Computed properties of CsRbScInO4 (P2/m)

CsRbScInO4 was modelled from Rb2TlInO4 (P2/m) by replacing 50% of the Rb by Cs in an ordered pattern, then replacing Tl by Sc.

The geometry is from r2SCAN (our DFT code, 500 eV cutoff) under symmetry constraints. Single-point runs followed with the hybrid HSE06 (our DFT code). Values from PBEsol (our DFT code) and the machine-learned potential SevenNet-0 follow a separate relaxation.

Computing times, on virtual CPUs of a shared AMD EPYC server
Method | k-points | One run
r2SCAN (our DFT code) | 4×7×4 | 32 s on 1 CPU
PBEsol (our DFT code) | 4×7×4 | 23 s on 1 CPU
r2SCAN+D3(BJ) (our DFT code) | 4×7×4 | 24 s on 1 CPU
mTASK (VASP) | 4×7×4 | not given
HSE06 (our DFT code) | 3×4×2 | 29 s on 1 CPU
DD-RSH-CAM (our DFT code) | 3×4×2 | 44 s on 1 CPU
SevenNet-0 | n/a | under 1 s on 1 CPU
One run is the wall time to compute the 8-atom cell from scratch, at fixed geometry with those k-points, plus any analysis of its bands, orbitals and charges, which differs between methods. One run of DD-RSH-CAM (our DFT code) leaves out the run for its permittivity.

The crystal is monoclinic (P2/m). Its primitive cell in POSCAR format:
CsRbScInO4
1.0
-1.7447 5.5078 0
0 0 3.3385
6.8915 0.0877 0
O Cs Rb In Sc
4 1 1 1 1
Direct
0.2148 0 0.6662
0.7852 0 0.3338
0.2727 0.5 0.3364
0.7273 0.5 0.6636
0 0 0
0.5 0.5 0
0.5 0 0.5
0 0.5 0.5

Band gap (eV): r2SCAN gives 3.38, HSE06 gives 4.27, PBEsol gives 2.76
Formation energy (eV/atom): r2SCAN gives −2.254, PBEsol gives −2.093, SevenNet-0 gives −2.025
Volume per atom (Å³): r2SCAN gives 15.90, PBEsol gives 15.60, SevenNet-0 gives 16.51
Mean static permittivity: r2SCAN gives 18.4, PBEsol gives 20.5
Bulk modulus (GPa): PBEsol gives 97, SevenNet-0 gives 87
Harmonic-mean electron mass (m_e): PBEsol gives 0.348
Harmonic-mean hole mass (m_e): r2SCAN gives 1.23, PBEsol gives 1.12

In r2SCAN the gap is indirect; the valence edge is mainly O p; the conduction edge is mainly Cs d, Sc d and Rb s. r2SCAN+D3(BJ) in our DFT code disagrees on the harmonic-mean electron mass, giving 0.569 m_e. The hybrid DD-RSH-CAM in our DFT code disagrees on the band gap, giving 5.57 eV.

At 0 K, r2SCAN finds no imaginary vibration at the zone centre.